Relaxed structures: Be3Mn4Si3O12S

In Be3Mn4Si3O12S, a fraction x of the S atoms was replaced by Se. Every composition used one cell of 46 atoms with 2 of these sites, and the atoms and the lattice relaxed.

Be3Mn4Si3O12S (P-43n), spin-polarized, not the ground state, relaxed in HSE06:
{"group": "P-43n", "cell": {"a": 8.292}, "sites": [["Be", "6d", 0, 0.5, 0.25], ["Mn", "8e", 0.1714, 0.1714, 0.1714], ["O", "24i", 0.0829, 0.3586, 0.641], ["S", "2a", 0, 0, 0], ["Si", "6c", 0, 0.25, 0.5]]}

Be3Mn4Si3O12S (P-43n), spin-polarized, not the ground state, relaxed in PBEsol:
{"group": "P-43n", "cell": {"a": 8.248}, "sites": [["Be", "6d", 0, 0.5, 0.25], ["Mn", "8e", 0.1687, 0.1687, 0.1687], ["O", "24i", 0.0872, 0.3602, 0.6402], ["S", "2a", 0, 0, 0], ["Si", "6c", 0, 0.25, 0.5]]}

Be3Mn4Si3O12S (P-43n), spin-polarized, not the ground state, relaxed in r2SCAN:
{"group": "P-43n", "cell": {"a": 8.274}, "sites": [["Be", "6d", 0, 0.5, 0.25], ["Mn", "8e", 0.1703, 0.1703, 0.1703], ["O", "24i", 0.0842, 0.3591, 0.6407], ["S", "2a", 0, 0, 0], ["Si", "6c", 0, 0.25, 0.5]]}

Be3Mn4Si3O12S (P-43n), spin-polarized, not the ground state, relaxed in HISS:
{"group": "P-43n", "cell": {"a": 8.273}, "sites": [["Be", "6d", 0, 0.5, 0.25], ["Mn", "8e", 0.1717, 0.1717, 0.1717], ["O", "24i", 0.0822, 0.3582, 0.6409], ["S", "2a", 0, 0, 0], ["Si", "6c", 0, 0.25, 0.5]]}

Be6Mn8Si6O24SeS (P23), spin-polarized, not the ground state, relaxed in PBEsol:
{"group": "P23", "cell": {"a": 8.278}, "sites": [["Be", "6g", 0, 0.5, 0.2503], ["Mn", "4e", 0.1746, 0.1746, 0.1746], ["Mn", "4e", 0.3303, 0.3303, 0.6697], ["O", "12j", 0.0862, 0.3601, 0.6404], ["O", "12j", 0.1408, 0.4154, 0.1412], ["S", "1b", 0.5, 0.5, 0.5], ["Se", "1a", 0, 0, 0], ["Si", "6h", 0, 0.2505, 0.5]]}

Be6Mn8Si6O24SeS (P23), spin-polarized, not the ground state, relaxed in r2SCAN:
{"group": "P23", "cell": {"a": 8.303}, "sites": [["Be", "6g", 0, 0.5, 0.2502], ["Mn", "4e", 0.1759, 0.1759, 0.1759], ["Mn", "4e", 0.3287, 0.3287, 0.6713], ["O", "12j", 0.0831, 0.359, 0.6409], ["O", "12j", 0.1416, 0.1419, 0.4183], ["S", "1b", 0.5, 0.5, 0.5], ["Se", "1a", 0, 0, 0], ["Si", "6h", 0, 0.2505, 0.5]]}

Be6Mn8Si6O24SeS (P23), spin-polarized, not the ground state, relaxed in HISS:
{"group": "P23", "cell": {"a": 8.301}, "sites": [["Be", "6g", 0, 0.5, 0.2502], ["Mn", "4e", 0.1771, 0.1771, 0.1771], ["Mn", "4e", 0.3272, 0.3272, 0.6728], ["O", "12j", 0.0812, 0.3582, 0.6411], ["O", "12j", 0.1418, 0.1428, 0.4202], ["S", "1b", 0.5, 0.5, 0.5], ["Se", "1a", 0, 0, 0], ["Si", "6h", 0, 0.2505, 0.5]]}

Be3Mn4Si3O12Se (P-43n), spin-polarized, not the ground state, relaxed in HSE06:
{"group": "P-43n", "cell": {"a": 8.347}, "sites": [["Be", "6d", 0, 0.5, 0.25], ["Mn", "8e", 0.1779, 0.1779, 0.1779], ["O", "24i", 0.0795, 0.3574, 0.6422], ["Se", "2a", 0, 0, 0], ["Si", "6c", 0, 0.25, 0.5]]}

Be3Mn4Si3O12Se (P-43n), spin-polarized, not the ground state, relaxed in PBEsol:
{"group": "P-43n", "cell": {"a": 8.306}, "sites": [["Be", "6d", 0, 0.5, 0.25], ["Mn", "8e", 0.1755, 0.1755, 0.1755], ["O", "24i", 0.0837, 0.3591, 0.6414], ["Se", "2a", 0, 0, 0], ["Si", "6c", 0, 0.25, 0.5]]}

Be3Mn4Si3O12Se (P-43n), spin-polarized, not the ground state, relaxed in r2SCAN:
{"group": "P-43n", "cell": {"a": 8.331}, "sites": [["Be", "6d", 0, 0.5, 0.25], ["Mn", "8e", 0.1769, 0.1769, 0.1769], ["O", "24i", 0.0806, 0.3579, 0.6418], ["Se", "2a", 0, 0, 0], ["Si", "6c", 0, 0.25, 0.5]]}

Be3Mn4Si3O12Se (P-43n), spin-polarized, not the ground state, relaxed in HISS:
{"group": "P-43n", "cell": {"a": 8.327}, "sites": [["Be", "6d", 0, 0.5, 0.25], ["Mn", "8e", 0.1782, 0.1782, 0.1782], ["O", "24i", 0.0788, 0.3571, 0.642], ["Se", "2a", 0, 0, 0], ["Si", "6c", 0, 0.25, 0.5]]}
